Relaxed structures: SrLaCu2Ge12

Biaxial strain was applied to SrLaCu2Ge12 in the (100) plane. Positive strain is tensile. Indices refer to the conventional cell of the ordered crystal (I4/mmm). On the tetragonal axes of the simpler crystal in which La and Sr aren't told apart, (100) is of the type {110}. The atoms and the rest of the lattice relaxed, so that the only stress is the imposed one.

SrLaCu2Ge12 (I4/mmm), -1% biaxial strain in the (100) plane, relaxed in r2SCAN (VASP):
{"group": "Immm", "cell": {"a": 6.959, "b": 7.134, "c": 13.182}, "sites": [["Cu", "4i", 0, 0, 0.2429], ["Ge", "4j", 0, 0.5, 0.0971], ["Ge", "4j", 0, 0.5, 0.4031], ["Ge", "16o", 0.2376, 0.2386, 0.1584], ["La", "2a", 0, 0, 0], ["Sr", "2c", 0, 0, 0.5]]}

SrLaCu2Ge12 (I4/mmm), -1% biaxial strain in the (100) plane, relaxed in PBEsol (GPAW):
{"group": "Immm", "cell": {"a": 6.772, "b": 7.024, "c": 13.631}, "sites": [["Cu", "4i", 0, 0, 0.2463], ["Ge", "4j", 0, 0.5, 0.092], ["Ge", "4j", 0, 0.5, 0.4083], ["Ge", "16o", 0.2416, 0.2427, 0.159], ["La", "2a", 0, 0, 0], ["Sr", "2c", 0, 0, 0.5]]}

SrLaCu2Ge12 (I4/mmm), -0.5% biaxial strain in the (100) plane, relaxed in r2SCAN (VASP):
{"group": "Immm", "cell": {"a": 6.994, "b": 7.079, "c": 13.248}, "sites": [["Cu", "4i", 0, 0, 0.2428], ["Ge", "4j", 0, 0.5, 0.0967], ["Ge", "4j", 0, 0.5, 0.4034], ["Ge", "16o", 0.238, 0.2385, 0.1586], ["La", "2a", 0, 0, 0], ["Sr", "2c", 0, 0, 0.5]]}

SrLaCu2Ge12 (I4/mmm), -0.5% biaxial strain in the (100) plane, relaxed in PBEsol (GPAW):
{"group": "Immm", "cell": {"a": 6.807, "b": 6.94, "c": 13.699}, "sites": [["Cu", "4i", 0, 0, 0.2471], ["Ge", "4j", 0, 0.5, 0.0912], ["Ge", "4j", 0, 0.5, 0.4089], ["Ge", "16o", 0.2438, 0.2442, 0.1593], ["La", "2a", 0, 0, 0], ["Sr", "2c", 0, 0, 0.5]]}

SrLaCu2Ge12 (I4/mmm), +0.5% biaxial strain in the (100) plane, relaxed in r2SCAN (VASP):
{"group": "Immm", "cell": {"a": 6.992, "b": 7.064, "c": 13.381}, "sites": [["Cu", "4i", 0, 0, 0.2419], ["Ge", "4j", 0, 0.5, 0.096], ["Ge", "4j", 0, 0.5, 0.4041], ["Ge", "16o", 0.2376, 0.2379, 0.1591], ["La", "2a", 0, 0, 0], ["Sr", "2c", 0, 0, 0.5]]}

SrLaCu2Ge12 (I4/mmm), +0.5% biaxial strain in the (100) plane, relaxed in PBEsol (GPAW):
{"group": "Immm", "cell": {"a": 6.763, "b": 6.875, "c": 13.837}, "sites": [["Cu", "4i", 0, 0, 0.248], ["Ge", "4j", 0, 0.5, 0.0899], ["Ge", "4j", 0, 0.5, 0.4102], ["Ge", "16o", 0.2455, 0.2456, 0.1598], ["La", "2a", 0, 0, 0], ["Sr", "2c", 0, 0, 0.5]]}

SrLaCu2Ge12 (I4/mmm), +1% biaxial strain in the (100) plane, relaxed in r2SCAN (VASP):
{"group": "Immm", "cell": {"a": 6.935, "b": 7.099, "c": 13.448}, "sites": [["Cu", "4i", 0, 0, 0.2417], ["Ge", "4j", 0, 0.5, 0.0955], ["Ge", "4j", 0, 0.5, 0.4047], ["Ge", "16o", 0.2372, 0.2382, 0.1593], ["La", "2a", 0, 0, 0], ["Sr", "2c", 0, 0, 0.5]]}

SrLaCu2Ge12 (I4/mmm), +1% biaxial strain in the (100) plane, relaxed in PBEsol (GPAW):
{"group": "Immm", "cell": {"a": 6.707, "b": 6.909, "c": 13.906}, "sites": [["Cu", "4i", 0, 0, 0.2479], ["Ge", "4j", 0, 0.5, 0.0895], ["Ge", "4j", 0, 0.5, 0.4107], ["Ge", "16o", 0.2453, 0.2455, 0.1601], ["La", "2a", 0, 0, 0], ["Sr", "2c", 0, 0, 0.5]]}

SrLaCu2Ge12 (I4/mmm), +1% biaxial strain in the (100) plane, other dimensions held, relaxed in r2SCAN (VASP):
{"group": "Immm", "cell": {"a": 7.029, "b": 7.099, "c": 13.448}, "sites": [["Cu", "4i", 0, 0, 0.2394], ["Ge", "4j", 0, 0.5, 0.0958], ["Ge", "4j", 0, 0.5, 0.4043], ["Ge", "16o", 0.2357, 0.2361, 0.1593], ["La", "2a", 0, 0, 0], ["Sr", "2c", 0, 0, 0.5]]}

SrLaCu2Ge12 (I4/mmm), +1% biaxial strain in the (100) plane, other dimensions held, relaxed in PBEsol (GPAW):
{"group": "Immm", "cell": {"a": 6.841, "b": 6.909, "c": 13.906}, "sites": [["Cu", "4i", 0, 0, 0.2467], ["Ge", "4j", 0, 0.5, 0.09], ["Ge", "4j", 0, 0.5, 0.4101], ["Ge", "16o", 0.2443, 0.2444, 0.1599], ["La", "2a", 0, 0, 0], ["Sr", "2c", 0, 0, 0.5]]}
